Relaxed structures: WCr2

Films of WCr2 with (10-10) faces were cut to different thicknesses. Each has the bulk's composition, and bare surfaces. The in-plane lattice was held at the bulk's, and all atoms relaxed.

WCr2 (P63/mmc), relaxed in PBEsol:
{"group": "P6_3/mmc", "cell": {"a": 4.759, "c": 7.796}, "sites": [["Cr", "2a", 0, 0, 0], ["Cr", "6h", 0.1704, 0.3407, 0.75], ["W", "4f", "1/3", "2/3", 0.0565]]}

WCr2 (P63/mmc), relaxed in r2SCAN+rVV10:
{"group": "P6_3/mmc", "cell": {"a": 4.773, "c": 7.803}, "sites": [["Cr", "2a", 0, 0, 0], ["Cr", "6h", 0.1702, 0.3404, 0.75], ["W", "4f", "1/3", "2/3", 0.0563]]}

The (10-10) surface of WCr2 (P63/mmc), 4.1 Å film, relaxed in r2SCAN:
12
Lattice="4.7841 0 0 0 7.8219 0 0 0 15.8085" pbc="T T F"
W 0 0.531 6.798
W 0 3.38 6.798
Cr 2.392 1.955 6.855
Cr 1.087 5.866 6.876
Cr 3.697 5.866 6.876
Cr 2.392 0 7.904
Cr 2.392 3.911 7.904
Cr 1.087 1.955 8.933
Cr 3.697 1.955 8.933
W 0 4.442 9.011
Cr 2.392 5.866 8.953
W 0 7.291 9.011

The (10-10) surface of WCr2 (P63/mmc), 4.1 Å film, relaxed in PBEsol:
12
Lattice="4.7594 0 0 0 7.7957 0 0 0 15.8085" pbc="T T F"
W 0 0.532 6.797
Cr 2.38 1.949 6.804
W 0 3.366 6.797
Cr 1.079 5.847 6.905
Cr 3.68 5.847 6.905
Cr 2.38 0 7.904
Cr 2.38 3.898 7.904
Cr 1.079 1.949 8.903
Cr 3.68 1.949 8.903
W 0 4.43 9.011
Cr 2.38 5.847 9.005
W 0 7.263 9.011

The (10-10) surface of WCr2 (P63/mmc), 4.1 Å film, relaxed in r2SCAN+rVV10:
12
Lattice="4.7734 0 0 0 7.8023 0 0 0 15.8085" pbc="T T F"
W 0 0.533 6.794
Cr 2.387 1.951 6.831
W 0 3.368 6.794
Cr 1.097 5.852 6.883
Cr 3.676 5.852 6.883
Cr 2.387 0 7.904
Cr 2.387 3.901 7.904
Cr 1.097 1.951 8.926
Cr 3.676 1.951 8.926
W 0 4.434 9.014
Cr 2.387 5.852 8.977
W 0 7.27 9.014

The (10-10) surface of WCr2 (P63/mmc), 8.2 Å film, relaxed in r2SCAN:
24
Lattice="4.7841 0 0 0 7.8219 0 0 0 19.9302" pbc="T T F"
Cr 2.392 1.955 6.452
W 0 0.56 6.788
W 0 3.351 6.788
Cr 1.007 5.866 7.139
Cr 3.777 5.866 7.139
Cr 2.392 0.099 7.706
Cr 2.392 3.812 7.706
Cr 1.167 1.955 8.725
Cr 3.617 1.955 8.725
Cr 2.392 5.866 9.116
W 0 4.388 9.337
W 0 7.344 9.337
W 2.392 0.477 10.593
W 2.392 3.434 10.593
Cr 0 1.955 10.814
Cr 1.225 5.866 11.205
Cr 3.559 5.866 11.205
Cr 0 4.01 12.224
Cr 0 7.723 12.224
Cr 1.385 1.955 12.792
Cr 3.399 1.955 12.792
W 2.392 4.471 13.142
W 2.392 7.262 13.142
Cr 0 5.866 13.478

The (10-10) surface of WCr2 (P63/mmc), 8.2 Å film, relaxed in PBEsol:
24
Lattice="4.7594 0 0 0 7.7957 0 0 0 19.9302" pbc="T T F"
Cr 2.38 1.949 6.476
W 0 0.553 6.803
W 0 3.345 6.803
Cr 1.011 5.847 7.145
Cr 3.748 5.847 7.145
Cr 2.38 0.082 7.726
Cr 2.38 3.816 7.726
Cr 1.165 1.949 8.724
Cr 3.595 1.949 8.724
Cr 2.38 5.847 9.132
W 0 4.377 9.337
W 0 7.317 9.337
W 2.38 0.479 10.593
W 2.38 3.419 10.593
Cr 0 1.949 10.799
Cr 1.215 5.847 11.206
Cr 3.544 5.847 11.206
Cr 0 3.98 12.205
Cr 0 7.714 12.205
Cr 1.368 1.949 12.786
Cr 3.391 1.949 12.786
W 2.38 4.451 13.127
W 2.38 7.242 13.127
Cr 0 5.847 13.454

The (10-10) surface of WCr2 (P63/mmc), 8.2 Å film, relaxed in r2SCAN+rVV10:
24
Lattice="4.7734 0 0 0 7.8023 0 0 0 19.9302" pbc="T T F"
Cr 2.387 1.951 6.456
W 0 0.557 6.788
W 0 3.344 6.788
Cr 1.01 5.852 7.137
Cr 3.764 5.852 7.137
Cr 2.387 0.097 7.713
Cr 2.387 3.804 7.713
Cr 1.165 1.951 8.726
Cr 3.608 1.951 8.726
Cr 2.387 5.852 9.119
W 0 4.377 9.335
W 0 7.327 9.335
W 2.387 0.476 10.595
W 2.387 3.425 10.595
Cr 0 1.951 10.811
Cr 1.221 5.852 11.204
Cr 3.552 5.852 11.204
Cr 0 3.998 12.218
Cr 0 7.705 12.218
Cr 1.377 1.951 12.793
Cr 3.396 1.951 12.793
W 2.387 4.458 13.142
W 2.387 7.245 13.142
Cr 0 5.852 13.474

The (10-10) surface of WCr2 (P63/mmc), 12.4 Å film, relaxed in r2SCAN:
36
Lattice="4.7841 0 0 0 7.8219 0 0 0 24.0519" pbc="T T F"
Cr 2.392 1.955 6.423
W 0 0.554 6.787
W 0 3.357 6.787
Cr 1.007 5.866 7.123
Cr 3.777 5.866 7.123
Cr 2.392 0.102 7.696
Cr 2.392 3.809 7.696
Cr 1.194 1.955 8.718
Cr 3.59 1.955 8.718
Cr 2.392 5.866 9.185
W 0 4.401 9.3
W 0 7.332 9.3
W 2.392 0.427 10.596
W 2.392 3.484 10.596
Cr 0 1.955 10.697
Cr 1.255 5.866 11.309
Cr 3.529 5.866 11.309
Cr 0 0 12.026
Cr 0 3.911 12.026
Cr 1.255 1.955 12.743
Cr 3.529 1.955 12.743
Cr 0 5.866 13.355
W 2.392 4.338 13.455
W 2.392 7.395 13.455
W 0 0.49 14.751
W 0 3.421 14.751
Cr 2.392 1.955 14.867
Cr 1.194 5.866 15.334
Cr 3.59 5.866 15.334
Cr 2.392 4.013 16.356
Cr 2.392 7.72 16.356
Cr 1.007 1.955 16.929
Cr 3.777 1.955 16.929
W 0 4.465 17.265
W 0 7.268 17.265
Cr 2.392 5.866 17.628

The (10-10) surface of WCr2 (P63/mmc), 12.4 Å film, relaxed in PBEsol:
36
Lattice="4.7594 0 0 0 7.7957 0 0 0 24.0519" pbc="T T F"
Cr 2.38 1.949 6.468
W 0 0.549 6.81
W 0 3.349 6.81
Cr 1.016 5.847 7.145
Cr 3.743 5.847 7.145
Cr 2.38 0.079 7.727
Cr 2.38 3.819 7.727
Cr 1.186 1.949 8.723
Cr 3.573 1.949 8.723
Cr 2.38 5.847 9.204
W 0 4.39 9.317
W 0 7.304 9.317
W 2.38 0.436 10.612
W 2.38 3.461 10.612
Cr 0 1.949 10.702
Cr 1.249 5.847 11.309
Cr 3.511 5.847 11.309
Cr 0 0 12.026
Cr 0 3.898 12.026
Cr 1.249 1.949 12.742
Cr 3.511 1.949 12.742
Cr 0 5.847 13.35
W 2.38 4.334 13.439
W 2.38 7.359 13.439
W 0 0.492 14.735
W 0 3.406 14.735
Cr 2.38 1.949 14.847
Cr 1.186 5.847 15.329
Cr 3.573 5.847 15.329
Cr 2.38 3.977 16.325
Cr 2.38 7.717 16.325
Cr 1.016 1.949 16.906
Cr 3.743 1.949 16.906
W 0 4.447 17.242
W 0 7.247 17.242
Cr 2.38 5.847 17.584

The (10-10) surface of WCr2 (P63/mmc), 12.4 Å film, relaxed in r2SCAN+rVV10:
36
Lattice="4.7734 0 0 0 7.8023 0 0 0 24.0519" pbc="T T F"
Cr 2.387 1.951 6.428
W 0 0.553 6.791
W 0 3.348 6.791
Cr 1.01 5.852 7.128
Cr 3.763 5.852 7.128
Cr 2.387 0.099 7.707
Cr 2.387 3.802 7.707
Cr 1.191 1.951 8.722
Cr 3.582 1.951 8.722
Cr 2.387 5.852 9.191
W 0 4.391 9.306
W 0 7.313 9.306
W 2.387 0.427 10.601
W 2.387 3.474 10.601
Cr 0 1.951 10.699
Cr 1.252 5.852 11.311
Cr 3.522 5.852 11.311
Cr 0 0 12.026
Cr 0 3.901 12.026
Cr 1.252 1.951 12.741
Cr 3.522 1.951 12.741
Cr 0 5.852 13.353
W 2.387 4.328 13.451
W 2.387 7.375 13.451
W 0 0.49 14.746
W 0 3.411 14.746
Cr 2.387 1.951 14.861
Cr 1.191 5.852 15.33
Cr 3.582 5.852 15.33
Cr 2.387 4 16.345
Cr 2.387 7.703 16.345
Cr 1.01 1.951 16.924
Cr 3.763 1.951 16.924
W 0 4.454 17.261
W 0 7.249 17.261
Cr 2.387 5.852 17.624
